Relaxed structures: HfNbZr2O8

One point defect at a time was put into HfNbZr2O8: Nb-on-Zr antisite; H interstitial. The perfect cell has 24 atoms. Its lattice was held, and the atoms relaxed.

HfNbZr2O8 (Fmm2), relaxed in PBEsol (VASP):
{"group": "Fmm2", "cell": {"a": 7.139, "b": 7.139, "c": 10.259}, "sites": [["Hf", "4a", 0, 0, 0.5], ["Nb", "4a", 0, 0, 0], ["O", "8c", 0, 0.2305, 0.3519], ["O", "8c", 0, 0.239, 0.0985], ["O", "8d", 0.2306, 0, 0.648], ["O", "8d", 0.2389, 0, 0.9015], ["Zr", "8b", 0.25, 0.25, 0.25]]}

A neutral Nb-on-Zr antisite in HfNbZr2O8 (Fmm2), 24-atom cell, relaxed in PBEsol (VASP):
24
Lattice="3.5695 0 5.1295 -3.5695 0 5.1295 0 -7.139 0" pbc="T T T"
Nb 0.009 -6.937 0.143
O 0.048 -1.672 0.873
O -0.07 -5.312 1.24
Zr -1.785 -5.354 2.654
Zr 1.785 -5.354 2.651
O -0.051 -1.355 3.389
O 0.021 -5.515 3.792
O -1.577 -3.504 4.059
O 1.593 -3.461 4.08
O -1.992 -0.065 4.059
O 1.976 -0.109 4.08
Hf -0.003 -0.086 5.097
Nb -0.009 -3.771 5.273
O -0.048 -1.898 6.002
O 0.07 -5.396 6.37
O -1.716 -7.078 6.584
O -1.854 -3.631 6.584
O 1.816 -3.529 6.609
O 1.754 -0.04 6.609
Zr -1.785 -1.785 7.632
Nb 1.785 -1.785 7.661
O 0.051 -2.214 8.518
O -0.021 -5.193 8.922
Hf 0.003 -3.483 10.226

A neutral H interstitial in HfNbZr2O8 (Fmm2), 24-atom cell, relaxed in PBEsol (VASP):
25
Lattice="3.5695 0 5.1295 -3.5695 0 5.1295 0 -7.139 0" pbc="T T T"
O -0.141 -5.553 0.965
O -0.163 -1.76 1.047
Zr 1.753 -5.44 2.575
Zr 1.681 -1.863 2.552
O 0.032 -5.147 3.546
O -0.079 -1.322 3.499
O 1.884 -6.97 4.24
O -1.746 -3.441 4.16
O 1.617 -3.265 4.219
O -1.835 -6.428 4.315
H -1.978 -1.307 4.838
Nb -0.063 -3.674 5.115
Nb -3.413 -0.179 5.072
Hf 3.495 -3.665 5.182
Hf -0.064 -0.091 5.186
O -0.04 -5.306 6.102
O -0.071 -1.973 6.119
O -2.027 -3.633 6.655
O 1.871 -3.607 6.653
O -1.742 -0.052 6.677
O 1.345 -0.052 6.848
Zr 1.746 -5.38 7.678
Zr 1.714 -1.867 7.71
O -0.105 -4.853 8.594
O -0.098 -1.7 8.695
